Relaxed structures: Pd2AuSn

Superlattices of Pd2AuSn and Pd2AgSn were built with (001) interfaces. Each has n planes of Au and then n of Ag, and n was varied. Each stands free: its atoms and lattice relaxed, so the two kinds of layer share one in-plane lattice. The two pure crystals are given unstrained, in the same structure.

Pd2AuSn (Fm-3m), unstable to distortion according to a learned potential, relaxed in PBEsol (VASP):
{"group": "Fm-3m", "cell": {"a": 6.411}, "sites": [["Au", "4a", 0, 0, 0], ["Pd", "8c", 0.25, 0.25, 0.25], ["Sn", "4b", 0, 0, 0.5]]}

Pd2AuSn (Fm-3m), unstable to distortion according to a learned potential, relaxed in vdW-DF3-opt2 (Quantum ESPRESSO):
{"group": "Fm-3m", "cell": {"a": 6.457}, "sites": [["Au", "4a", 0, 0, 0], ["Pd", "8c", 0.25, 0.25, 0.25], ["Sn", "4b", 0, 0, 0.5]]}

Pd2AuSn (Fm-3m), unstable to distortion according to a learned potential, relaxed in SCAN (VASP):
{"group": "Fm-3m", "cell": {"a": 6.42}, "sites": [["Au", "4a", 0, 0, 0], ["Pd", "8c", 0.25, 0.25, 0.25], ["Sn", "4b", 0, 0, 0.5]]}

Pd4AgAuSn2 (P4/mmm), 1 + 1 superlattice, relaxed in PBEsol (VASP):
{"group": "P4/mmm", "cell": {"a": 4.509, "c": 6.448}, "sites": [["Ag", "1a", 0, 0, 0], ["Au", "1d", 0.5, 0.5, 0.5], ["Pd", "4i", 0, 0.5, 0.2493], ["Sn", "1b", 0, 0, 0.5], ["Sn", "1c", 0.5, 0.5, 0]]}

Pd4AgAuSn2 (P4/mmm), 1 + 1 superlattice, relaxed in vdW-DF3-opt2 (Quantum ESPRESSO):
{"group": "P4/mmm", "cell": {"a": 4.538, "c": 6.5}, "sites": [["Ag", "1a", 0, 0, 0], ["Au", "1d", 0.5, 0.5, 0.5], ["Pd", "4i", 0, 0.5, 0.2491], ["Sn", "1b", 0, 0, 0.5], ["Sn", "1c", 0.5, 0.5, 0]]}

Pd4AgAuSn2 (P4/mmm), 1 + 1 superlattice, relaxed in SCAN (VASP):
{"group": "P4/mmm", "cell": {"a": 4.515, "c": 6.484}, "sites": [["Ag", "1a", 0, 0, 0], ["Au", "1d", 0.5, 0.5, 0.5], ["Pd", "4i", 0, 0.5, 0.2504], ["Sn", "1b", 0, 0, 0.5], ["Sn", "1c", 0.5, 0.5, 0]]}

Pd4AgAuSn2 (P4/nmm), 2 + 2 superlattice, relaxed in PBEsol (VASP):
{"group": "P4/nmm", "origin": 2, "cell": {"a": 4.477, "c": 13.089}, "sites": [["Ag", "2c", 0.25, 0.25, 0.3753], ["Au", "2c", 0.25, 0.25, 0.8746], ["Pd", "2a", 0.25, 0.75, 0], ["Pd", "2b", 0.25, 0.75, 0.5], ["Pd", "4f", 0.25, 0.75, 0.2508], ["Sn", "2c", 0.25, 0.25, 0.1255], ["Sn", "2c", 0.25, 0.25, 0.6245]]}

Pd2AgSn (Fm-3m), relaxed in r2SCAN (VASP):
{"group": "Fm-3m", "cell": {"a": 6.45}, "sites": [["Ag", "4a", 0, 0, 0], ["Pd", "8c", 0.25, 0.25, 0.25], ["Sn", "4b", 0, 0, 0.5]]}

Pd2AgSn (Fm-3m), relaxed in vdW-DF3-opt2 (Quantum ESPRESSO):
{"group": "Fm-3m", "cell": {"a": 6.434}, "sites": [["Ag", "4a", 0, 0, 0], ["Pd", "8c", 0.25, 0.25, 0.25], ["Sn", "4b", 0, 0, 0.5]]}

Pd2AgSn (Fm-3m), relaxed in SCAN (VASP):
{"group": "Fm-3m", "cell": {"a": 6.414}, "sites": [["Ag", "4a", 0, 0, 0], ["Pd", "8c", 0.25, 0.25, 0.25], ["Sn", "4b", 0, 0, 0.5]]}
